Relaxed structures: Ti2TaWN4

In Ti2TaWN4, one N atom in 16 (next to 3 Ti and 3 W) was replaced by B, C or O. All runs used one cell of 32 atoms, in which the atoms and the lattice relaxed.

B substituting for N (next to 3 Ti and 3 W) in Ti2TaWN4 (P3m1), 1 in 16, relaxed in PBEsol (Quantum ESPRESSO):
{"group": "P3m1", "cell": {"a": 5.774, "c": 11.117}, "sites": [["B", "1a", 0, 0, 0.4992], ["N", "1a", 0, 0, 0.0035], ["N", "1a", 0, 0, 0.2476], ["N", "1a", 0, 0, 0.7452], ["N", "3d", 0.0003, 0.5002, 0.0039], ["N", "3d", 0.0019, 0.501, 0.5023], ["N", "3d", 0.5009, 0.0017, 0.2499], ["N", "3d", 0.5022, 0.0044, 0.7459], ["Ta", "1c", "2/3", "1/3", 0.8799], ["Ta", "3d", 0.1667, 0.3333, 0.8797], ["Ti", "1c", "2/3", "1/3", 0.1313], ["Ti", "1c", "2/3", "1/3", 0.3691], ["Ti", "3d", 0.1663, 0.3327, 0.1303], ["Ti", "3d", 0.1678, 0.3356, 0.3675], ["W", "1c", "2/3", "1/3", 0.6212], ["W", "3d", 0.1669, 0.3338, 0.6216]]}

C substituting for N (next to 3 Ti and 3 W) in Ti2TaWN4 (P3m1), 1 in 16, relaxed in PBEsol (Quantum ESPRESSO):
{"group": "P3m1", "cell": {"a": 5.761, "c": 11.095}, "sites": [["C", "1a", 0, 0, 0.5007], ["N", "1a", 0, 0, 0.0038], ["N", "1a", 0, 0, 0.2492], ["N", "1a", 0, 0, 0.7453], ["N", "3d", 0.0001, 0.5, 0.004], ["N", "3d", 0.0007, 0.5003, 0.5012], ["N", "3d", 0.5005, 0.0009, 0.2505], ["N", "3d", 0.501, 0.0021, 0.7451], ["Ta", "1c", "2/3", "1/3", 0.8796], ["Ta", "3d", 0.1667, 0.3334, 0.8796], ["Ti", "1c", "2/3", "1/3", 0.1312], ["Ti", "1c", "2/3", "1/3", 0.3686], ["Ti", "3d", 0.1664, 0.3328, 0.3686], ["Ti", "3d", 0.1666, 0.3333, 0.1308], ["W", "1c", "2/3", "1/3", 0.6206], ["W", "3d", 0.1662, 0.3324, 0.6205]]}

O substituting for N (next to 3 Ti and 3 W) in Ti2TaWN4 (P3m1), 1 in 16, relaxed in PBEsol (Quantum ESPRESSO):
{"group": "P3m1", "cell": {"a": 5.752, "c": 11.108}, "sites": [["N", "1a", 0, 0, 0.0038], ["N", "1a", 0, 0, 0.2517], ["N", "1a", 0, 0, 0.7442], ["N", "3d", 0.0002, 0.5001, 0.0037], ["N", "3d", 0.0003, 0.5002, 0.5003], ["N", "3d", 0.0005, 0.5003, 0.2505], ["N", "3d", 0.0009, 0.5005, 0.7467], ["O", "1a", 0, 0, 0.4941], ["Ta", "1c", "2/3", "1/3", 0.8801], ["Ta", "3d", 0.1666, 0.3331, 0.8798], ["Ti", "1c", "2/3", "1/3", 0.1311], ["Ti", "1c", "2/3", "1/3", 0.3695], ["Ti", "3d", 0.1667, 0.3333, 0.1309], ["Ti", "3d", 0.1683, 0.3366, 0.3676], ["W", "1c", "2/3", "1/3", 0.6212], ["W", "3d", 0.1689, 0.3379, 0.6219]]}
